Relaxed structures: Sr2Ni4AlGe3

One point defect at a time was put into Sr2Ni4AlGe3: Al-on-Ni antisite (site 2 of 3); Ge vacancy (4-fold site). The perfect cell has 30 atoms. Its lattice was held, and the atoms relaxed.

Sr2Ni4AlGe3 (P-4m2), relaxed in r2SCAN:
{"group": "P-4m2", "cell": {"a": 4.142, "c": 10.085}, "sites": [["Al", "1c", 0.5, 0.5, 0.5], ["Ge", "1d", 0, 0, 0.5], ["Ge", "2g", 0, 0.5, 0.119], ["Ni", "1a", 0, 0, 0], ["Ni", "1b", 0.5, 0.5, 0], ["Ni", "2g", 0, 0.5, 0.3703], ["Sr", "2g", 0, 0.5, 0.7537]]}

Sr2Ni4AlGe3 (P-4m2), relaxed in PBEsol:
{"group": "P-4m2", "cell": {"a": 4.116, "c": 9.978}, "sites": [["Al", "1c", 0.5, 0.5, 0.5], ["Ge", "1d", 0, 0, 0.5], ["Ge", "2g", 0, 0.5, 0.1209], ["Ni", "1a", 0, 0, 0], ["Ni", "1b", 0.5, 0.5, 0], ["Ni", "2g", 0, 0.5, 0.3689], ["Sr", "2g", 0, 0.5, 0.7539]]}

A neutral Al-on-Ni antisite (site 2 of 3) in Sr2Ni4AlGe3 (P-4m2), 30-atom cell, relaxed in r2SCAN:
{"group": "C222", "cell": {"a": 5.857, "b": 17.571, "c": 10.085}, "sites": [["Al", "2b", 0, 0.5, 0], ["Al", "2c", 0, 0.5, 0.5], ["Al", "4h", 0, 0.1714, 0.5], ["Ge", "2d", 0, 0, 0.5], ["Ge", "4h", 0, 0.3304, 0.5], ["Ge", "4k", 0.25, 0.25, 0.1134], ["Ge", "8l", 0.2371, 0.0845, 0.8661], ["Ni", "2a", 0, 0, 0], ["Ni", "4g", 0, 0.1633, 0], ["Ni", "4g", 0, 0.3375, 0], ["Ni", "4k", 0.25, 0.25, 0.3642], ["Ni", "8l", 0.2472, 0.0855, 0.6226], ["Sr", "4k", 0.25, 0.25, 0.7577], ["Sr", "8l", 0.247, 0.4153, 0.2521]]}

A neutral Al-on-Ni antisite (site 2 of 3) in Sr2Ni4AlGe3 (P-4m2), 30-atom cell, relaxed in PBEsol:
{"group": "C222", "cell": {"a": 5.821, "b": 17.463, "c": 9.978}, "sites": [["Al", "2b", 0, 0.5, 0], ["Al", "2c", 0, 0.5, 0.5], ["Al", "4h", 0, 0.1714, 0.5], ["Ge", "2d", 0, 0, 0.5], ["Ge", "4h", 0, 0.3303, 0.5], ["Ge", "4k", 0.25, 0.25, 0.1143], ["Ge", "8l", 0.2358, 0.0846, 0.8642], ["Ni", "2a", 0, 0, 0], ["Ni", "4g", 0, 0.163, 0], ["Ni", "4g", 0, 0.3382, 0], ["Ni", "4k", 0.25, 0.25, 0.3624], ["Ni", "8l", 0.2473, 0.0855, 0.6229], ["Sr", "4k", 0.25, 0.25, 0.7581], ["Sr", "8l", 0.2463, 0.4152, 0.2521]]}

A neutral Ge vacancy (4-fold site) in Sr2Ni4AlGe3 (P-4m2), 30-atom cell, relaxed in r2SCAN:
{"group": "C222", "cell": {"a": 5.857, "b": 17.571, "c": 10.085}, "sites": [["Al", "2c", 0, 0.5, 0.5], ["Al", "4h", 0, 0.1672, 0.5], ["Ge", "4h", 0, 0.3299, 0.5], ["Ge", "4k", 0.25, 0.25, 0.1144], ["Ge", "8l", 0.2496, 0.4179, 0.8804], ["Ni", "2a", 0, 0, 0], ["Ni", "2b", 0, 0.5, 0], ["Ni", "4g", 0, 0.1646, 0], ["Ni", "4g", 0, 0.3357, 0], ["Ni", "4k", 0.25, 0.25, 0.3668], ["Ni", "8l", 0.2344, 0.4107, 0.6329], ["Sr", "4k", 0.25, 0.25, 0.7582], ["Sr", "8l", 0.2454, 0.0826, 0.2499]]}

A neutral Ge vacancy (4-fold site) in Sr2Ni4AlGe3 (P-4m2), 30-atom cell, relaxed in PBEsol:
{"group": "C222", "cell": {"a": 5.821, "b": 17.463, "c": 9.978}, "sites": [["Al", "2c", 0, 0.5, 0.5], ["Al", "4h", 0, 0.1666, 0.5], ["Ge", "4h", 0, 0.3304, 0.5], ["Ge", "4k", 0.25, 0.25, 0.1166], ["Ge", "8l", 0.2496, 0.4177, 0.8791], ["Ni", "2a", 0, 0, 0], ["Ni", "2b", 0, 0.5, 0], ["Ni", "4g", 0, 0.1648, 0], ["Ni", "4g", 0, 0.3354, 0], ["Ni", "4k", 0.25, 0.25, 0.3661], ["Ni", "8l", 0.2366, 0.4118, 0.6335], ["Sr", "4k", 0.25, 0.25, 0.7576], ["Sr", "8l", 0.2457, 0.0824, 0.2495]]}
